Relaxed structures: NbMo3C2N2

In NbMo3C2N2, every Nb atom was replaced by Ti, Ru or Hf. Each began in the structure of NbMo3C2N2, and the atoms and the lattice relaxed within its symmetry.

NbMo3C2N2 (P-3m1), relaxed in r2SCAN:
{"group": "P-3m1", "cell": {"a": 2.902, "c": 11.451}, "sites": [["C", "2d", "1/3", "2/3", 0.1364], ["Mo", "1b", 0, 0, 0.5], ["Mo", "2c", 0, 0, 0.2533], ["N", "2d", "1/3", "2/3", 0.3746], ["Nb", "1a", 0, 0, 0]]}

RuMo3C2N2 (P-3m1), relaxed in PBEsol:
{"group": "P-3m1", "cell": {"a": 2.857, "c": 11.133}, "sites": [["C", "2d", "1/3", "2/3", 0.1263], ["Mo", "1b", 0, 0, 0.5], ["Mo", "2c", 0, 0, 0.2461], ["N", "2d", "1/3", "2/3", 0.3707], ["Ru", "1a", 0, 0, 0]]}

RuMo3C2N2 (P-3m1), relaxed in r2SCAN:
{"group": "P-3m1", "cell": {"a": 2.877, "c": 11.185}, "sites": [["C", "2d", "1/3", "2/3", 0.1265], ["Mo", "1b", 0, 0, 0.5], ["Mo", "2c", 0, 0, 0.2455], ["N", "2d", "1/3", "2/3", 0.3701], ["Ru", "1a", 0, 0, 0]]}

HfMo3C2N2 (P-3m1), relaxed in r2SCAN:
{"group": "P-3m1", "cell": {"a": 2.938, "c": 11.469}, "sites": [["C", "2d", "1/3", "2/3", 0.1405], ["Hf", "1a", 0, 0, 0], ["Mo", "1b", 0, 0, 0.5], ["Mo", "2c", 0, 0, 0.2559], ["N", "2d", "1/3", "2/3", 0.376]]}

HfMo3C2N2 (P-3m1), held on the lattice of NbMo3C2N2, relaxed in PBEsol:
{"group": "P-3m1", "cell": {"a": 2.883, "c": 11.387}, "sites": [["C", "2d", "1/3", "2/3", 0.1405], ["Hf", "1a", 0, 0, 0], ["Mo", "1b", 0, 0, 0.5], ["Mo", "2c", 0, 0, 0.2565], ["N", "2d", "1/3", "2/3", 0.3764]]}

HfMo3C2N2 (P-3m1), held on the lattice of NbMo3C2N2, relaxed in r2SCAN:
{"group": "P-3m1", "cell": {"a": 2.902, "c": 11.451}, "sites": [["C", "2d", "1/3", "2/3", 0.1404], ["Hf", "1a", 0, 0, 0], ["Mo", "1b", 0, 0, 0.5], ["Mo", "2c", 0, 0, 0.2558], ["N", "2d", "1/3", "2/3", 0.3759]]}
